Magnetic moments of Ti8Mn2NiCu (P4/mmm)

The starting structure is that of Ti8NiCu3 (P4/mmm), with the Cu on one of its sites replaced by Mn.

Method
VASP relaxed the atoms and the lattice in PBE, with PBE PAW potentials (Ti_pv, Mn_pv, Ni_pv, Cu), a 520 eV cutoff, Gaussian smearing of 0.1 eV and 9×9×2 k-points along the computed cell's own vectors. The spins are collinear and spin–orbit coupling is left out, so no moment has an orbital part. An atom's moment is the part within a sphere round it, so the atoms' moments needn't add up to the cell's. In a test, a search of spin orders like the one below ended with antiparallel spins for three in four known antiferromagnets, and with parallel ones for seven in eight ferromagnets.

Computing times, on virtual CPUs of a shared server
Method | k-points | Work | Runs | Total CPU time
PBE (VASP) | 9×9×2 | 1 cell of 12 atoms, relaxed | 6 | 11 h
A total includes any relaxation, mostly from another method's geometry, and further runs for band edges, spin states, other properties or references, whose cells and meshes can differ.

The PBE formation energy is against the pure elements, each relaxed by the same method, and has no fitted corrections. In a test on known compounds, such values lay typically 0.05 eV per atom from measured enthalpies, and over 0.18 in one case of ten. It doesn't show whether the crystal is stable against other compounds.

Results
Property | Method and value
Net spin moment of the 12-atom cell | PBE gives 0.02 μB
Formation energy | PBE gives −0.155 eV/atom
Volume | PBE gives 14.76 Å³ per atom

In PBE the state given has no atom with a moment of 0.1 μB or more, and no gap or one of under 0.1 eV. Its spins started with sizes of 4 μB on Mn and 1.5 μB on Ni. The crystal was first relaxed from a start with parallel spins, and two other patterns of signs were then tried at that geometry. The first state is the one given. The nearest other had no atom with a moment of 0.1 μB or more, with a net moment of 0.00 μB for this cell, and lay within 1 meV per atom of Mn or Ni of it, above or below. So small a difference leaves the true order open. The relaxation kept the symmetry of the atoms and their starting spins. Any distortions of under 0.02 Å were then averaged out.

Structure
The crystal is tetragonal, P4/mmm (No. 123), with a = 3.007 Å, c = 19.592 Å. These and the sites are of the conventional cell, and the computed one has 12 atoms.

Element | Site | Position | Spin moment in PBE (μB)
Ti | 2h | 1/2, 1/2, 0.0772 | 0.00
Ti | 2g | 0, 0, 0.3179 | 0.00
Ti | 2h | 1/2, 1/2, 0.4134 | 0.00
Ti | 2g | 0, 0, 0.1709 | 0.00
Mn | 2h | 1/2, 1/2, 0.2438 | 0.01
Ni | 1a | 0, 0, 0 | 0.00
Cu | 1b | 0, 0, 1/2 | 0.00